Relaxed structures: Pb2SnSe3

One point defect at a time was put into Pb2SnSe3: Sn-on-Se antisite (next to 3 Pb and 3 Sn); Sn vacancy; Pb interstitial. The perfect cell has 24 atoms. Its lattice was held, and the atoms relaxed.

A neutral Sn-on-Se antisite (next to 3 Pb and 3 Sn) in Pb2SnSe3 (P-3m1), 24-atom cell, relaxed in PBE:
{"group": "P3m1", "cell": {"a": 8.72, "c": 10.685}, "sites": [["Pb", "1b", "1/3", "2/3", 0.8206], ["Pb", "1c", "2/3", "1/3", 0.1635], ["Pb", "3d", 0.1703, 0.3406, 0.1629], ["Pb", "3d", 0.3283, 0.1641, 0.8274], ["Se", "1a", 0, 0, 0.0025], ["Se", "1c", "2/3", "1/3", 0.6718], ["Se", "3d", 0.0022, 0.5011, 0.0026], ["Se", "3d", 0.1645, 0.3291, 0.6646], ["Se", "3d", 0.3412, 0.1706, 0.3486], ["Sn", "1a", 0, 0, 0.5041], ["Sn", "1b", "1/3", "2/3", 0.3498], ["Sn", "3d", 0.5049, 0.0099, 0.4897]]}

A neutral Sn vacancy in Pb2SnSe3 (P-3m1), 24-atom cell, relaxed in PBE:
{"group": "P-3m1", "cell": {"a": 8.72, "c": 10.685}, "sites": [["Pb", "2d", "1/3", "2/3", 0.8195], ["Pb", "6i", 0.1655, 0.3311, 0.1715], ["Se", "1a", 0, 0, 0], ["Se", "2d", "1/3", "2/3", 0.3411], ["Se", "3e", 0, 0.5, 0], ["Se", "6i", 0.1695, 0.3389, 0.6585], ["Sn", "3f", 0, 0.5, 0.5]]}

A neutral Pb interstitial in Pb2SnSe3 (P-3m1), 24-atom cell, relaxed in PBE:
{"group": "P3m1", "cell": {"a": 8.72, "c": 10.685}, "sites": [["Pb", "1a", 0, 0, 0.5343], ["Pb", "1b", "1/3", "2/3", 0.8371], ["Pb", "1c", "2/3", "1/3", 0.1832], ["Pb", "3d", 0.2017, 0.4034, 0.1744], ["Pb", "3d", 0.3345, 0.1672, 0.8349], ["Se", "1a", 0, 0, 0.9761], ["Se", "1b", "1/3", "2/3", 0.3918], ["Se", "1c", "2/3", "1/3", 0.6755], ["Se", "3d", 0.1678, 0.3356, 0.674], ["Se", "3d", 0.354, 0.177, 0.3557], ["Se", "3d", 0.5021, 0.0042, 0.0014], ["Sn", "1a", 0, 0, 0.2294], ["Sn", "3d", 0.5069, 0.0139, 0.5171]]}
